Relaxed structures: RuPdGa2

In RuPdGa2, every Ga atom was replaced by Si or Zn. Each began in the structure of RuPdGa2, and the atoms and the lattice relaxed within its symmetry.

RuPdGa2 (Fm-3m), relaxed in PBEsol+SOC (Quantum ESPRESSO):
{"group": "Fm-3m", "cell": {"a": 6.04}, "sites": [["Ga", "8c", 0.25, 0.25, 0.25], ["Pd", "4b", 0, 0, 0.5], ["Ru", "4a", 0, 0, 0]]}

RuPdGa2 (Fm-3m), relaxed in SCAN+rVV10 (VASP):
{"group": "Fm-3m", "cell": {"a": 6.014}, "sites": [["Ga", "8c", 0.25, 0.25, 0.25], ["Pd", "4b", 0, 0, 0.5], ["Ru", "4a", 0, 0, 0]]}

RuPdGa2 (Fm-3m), relaxed in SCAN (VASP):
{"group": "Fm-3m", "cell": {"a": 6.025}, "sites": [["Ga", "8c", 0.25, 0.25, 0.25], ["Pd", "4b", 0, 0, 0.5], ["Ru", "4a", 0, 0, 0]]}

RuPdGa2 (Fm-3m), relaxed in HISS (our DFT code):
{"group": "Fm-3m", "cell": {"a": 6.02}, "sites": [["Ga", "8c", 0.25, 0.25, 0.25], ["Pd", "4b", 0, 0, 0.5], ["Ru", "4a", 0, 0, 0]]}

RuPdSi2 (Fm-3m), unstable to distortion according to a learned potential, relaxed in PBEsol (our DFT code):
{"group": "Fm-3m", "cell": {"a": 5.943}, "sites": [["Pd", "4b", 0, 0, 0.5], ["Ru", "4a", 0, 0, 0], ["Si", "8c", 0.25, 0.25, 0.25]]}

RuPdSi2 (Fm-3m), unstable to distortion according to a learned potential, relaxed in PBEsol+SOC (Quantum ESPRESSO):
{"group": "Fm-3m", "cell": {"a": 5.945}, "sites": [["Pd", "4b", 0, 0, 0.5], ["Ru", "4a", 0, 0, 0], ["Si", "8c", 0.25, 0.25, 0.25]]}

RuPdSi2 (Fm-3m), unstable to distortion according to a learned potential, relaxed in SCAN+rVV10 (VASP):
{"group": "Fm-3m", "cell": {"a": 5.911}, "sites": [["Pd", "4b", 0, 0, 0.5], ["Ru", "4a", 0, 0, 0], ["Si", "8c", 0.25, 0.25, 0.25]]}

RuPdSi2 (Fm-3m), unstable to distortion according to a learned potential, relaxed in SCAN (VASP):
{"group": "Fm-3m", "cell": {"a": 5.918}, "sites": [["Pd", "4b", 0, 0, 0.5], ["Ru", "4a", 0, 0, 0], ["Si", "8c", 0.25, 0.25, 0.25]]}

RuPdSi2 (Fm-3m), unstable to distortion according to a learned potential, relaxed in HISS (our DFT code):
{"group": "Fm-3m", "cell": {"a": 5.909}, "sites": [["Pd", "4b", 0, 0, 0.5], ["Ru", "4a", 0, 0, 0], ["Si", "8c", 0.25, 0.25, 0.25]]}

RuPdSi2 (Fm-3m), unstable to distortion according to a learned potential, relaxed in HSE06 (our DFT code):
{"group": "Fm-3m", "cell": {"a": 5.938}, "sites": [["Pd", "4b", 0, 0, 0.5], ["Ru", "4a", 0, 0, 0], ["Si", "8c", 0.25, 0.25, 0.25]]}

RuPdZn2 (Fm-3m), relaxed in PBEsol (our DFT code):
{"group": "Fm-3m", "cell": {"a": 5.984}, "sites": [["Pd", "4b", 0, 0, 0.5], ["Ru", "4a", 0, 0, 0], ["Zn", "8c", 0.25, 0.25, 0.25]]}

RuPdZn2 (Fm-3m), relaxed in PBEsol+SOC (Quantum ESPRESSO):
{"group": "Fm-3m", "cell": {"a": 5.985}, "sites": [["Pd", "4b", 0, 0, 0.5], ["Ru", "4a", 0, 0, 0], ["Zn", "8c", 0.25, 0.25, 0.25]]}

RuPdZn2 (Fm-3m), relaxed in SCAN+rVV10 (VASP):
{"group": "Fm-3m", "cell": {"a": 5.979}, "sites": [["Pd", "4b", 0, 0, 0.5], ["Ru", "4a", 0, 0, 0], ["Zn", "8c", 0.25, 0.25, 0.25]]}

RuPdZn2 (Fm-3m), relaxed in SCAN (VASP):
{"group": "Fm-3m", "cell": {"a": 5.99}, "sites": [["Pd", "4b", 0, 0, 0.5], ["Ru", "4a", 0, 0, 0], ["Zn", "8c", 0.25, 0.25, 0.25]]}

RuPdZn2 (Fm-3m), relaxed in HISS (our DFT code):
{"group": "Fm-3m", "cell": {"a": 6.008}, "sites": [["Pd", "4b", 0, 0, 0.5], ["Ru", "4a", 0, 0, 0], ["Zn", "8c", 0.25, 0.25, 0.25]]}

RuPdZn2 (Fm-3m), relaxed in HSE06 (our DFT code):
{"group": "Fm-3m", "cell": {"a": 6.028}, "sites": [["Pd", "4b", 0, 0, 0.5], ["Ru", "4a", 0, 0, 0], ["Zn", "8c", 0.25, 0.25, 0.25]]}

RuPdSi2 (Fm-3m), held on the lattice of RuPdGa2, relaxed in r2SCAN (our DFT code):
{"group": "Fm-3m", "cell": {"a": 6.055}, "sites": [["Pd", "4b", 0, 0, 0.5], ["Ru", "4a", 0, 0, 0], ["Si", "8c", 0.25, 0.25, 0.25]]}

RuPdSi2 (Fm-3m), held on the lattice of RuPdGa2, relaxed in PBEsol (our DFT code):
{"group": "Fm-3m", "cell": {"a": 6.035}, "sites": [["Pd", "4b", 0, 0, 0.5], ["Ru", "4a", 0, 0, 0], ["Si", "8c", 0.25, 0.25, 0.25]]}

RuPdSi2 (Fm-3m), held on the lattice of RuPdGa2, relaxed in PBEsol+SOC (Quantum ESPRESSO):
{"group": "Fm-3m", "cell": {"a": 6.04}, "sites": [["Pd", "4b", 0, 0, 0.5], ["Ru", "4a", 0, 0, 0], ["Si", "8c", 0.25, 0.25, 0.25]]}

RuPdSi2 (Fm-3m), held on the lattice of RuPdGa2, relaxed in SCAN+rVV10 (VASP):
{"group": "Fm-3m", "cell": {"a": 6.014}, "sites": [["Pd", "4b", 0, 0, 0.5], ["Ru", "4a", 0, 0, 0], ["Si", "8c", 0.25, 0.25, 0.25]]}

RuPdSi2 (Fm-3m), held on the lattice of RuPdGa2, relaxed in SCAN (VASP):
{"group": "Fm-3m", "cell": {"a": 6.025}, "sites": [["Pd", "4b", 0, 0, 0.5], ["Ru", "4a", 0, 0, 0], ["Si", "8c", 0.25, 0.25, 0.25]]}

RuPdSi2 (Fm-3m), held on the lattice of RuPdGa2, relaxed in HISS (our DFT code):
{"group": "Fm-3m", "cell": {"a": 6.02}, "sites": [["Pd", "4b", 0, 0, 0.5], ["Ru", "4a", 0, 0, 0], ["Si", "8c", 0.25, 0.25, 0.25]]}

RuPdSi2 (Fm-3m), held on the lattice of RuPdGa2, relaxed in HSE06 (our DFT code):
{"group": "Fm-3m", "cell": {"a": 6.05}, "sites": [["Pd", "4b", 0, 0, 0.5], ["Ru", "4a", 0, 0, 0], ["Si", "8c", 0.25, 0.25, 0.25]]}
